Crystal record: YIn2GaN4 (I4/mmm)

YIn2GaN4 was modelled from YSc2GaN4 (I4/mmm; itself made from YSc3N4 by substitution) by replacing Sc by In.

We optimised the atoms and lattice with plane-wave PBE in VASP, keeping the symmetry. For comparison we relaxed it with the machine-learned potential MACE-MPA-0 and r2SCAN (our DFT code).

Computing times, on virtual CPUs of a shared Intel Xeon (Granite Rapids) server
Method | k-points | One run
PBE (VASP) | 10×10×10 | not given
r2SCAN (our DFT code) | 10×10×10 | 61 s on 1 CPU
MACE-MPA-0 | n/a | under 1 s on 1 CPU
One run is the wall time to compute the 8-atom cell from scratch, at fixed geometry with those k-points, plus any analysis of its bands, orbitals and charges, which differs between methods.

A machine-learned potential finds that this structure, once disturbed, distorts and gains at least 70 meV per atom. The density of states is a broadened average over interpolated bands, and can be 20% or more from the value at the Fermi level itself. The orbitals' densities at the program's own Fermi level add up to more than the PBE density of states. Two such values in three are over 10% too low, and some by half.

The crystal is tetragonal (I4/mmm). Its primitive cell in extended XYZ format, in Å:
8
Lattice="-2.3943 2.3943 4.4711 2.3943 -2.3943 4.4711 2.3943 2.3943 -4.4711" pbc="T T T"
N 2.394 0 0
N 0 0 2.428
N 0 2.394 0
N 0 0 6.514
In 2.394 0 2.236
In 0 2.394 2.236
Ga 0 0 4.471
Y 0 0 0

At 0 K, MACE-MPA-0 finds it unstable, with imaginary vibration at the zone centre (down to 221i cm⁻¹).

Property | PBE | MACE-MPA-0 | r2SCAN
Band gap (eV) | 0.00 | n/a | 0.45
Formation energy (eV/atom) | −0.234 | −0.296 | −0.445
Volume per atom (Å³) | 12.82 | 12.77 | 12.47
Bulk modulus (GPa) | n/a | 160 | n/a
Density of states at E_F (states/eV per atom) | 0.01 | n/a | n/a

It has no band gap in PBE.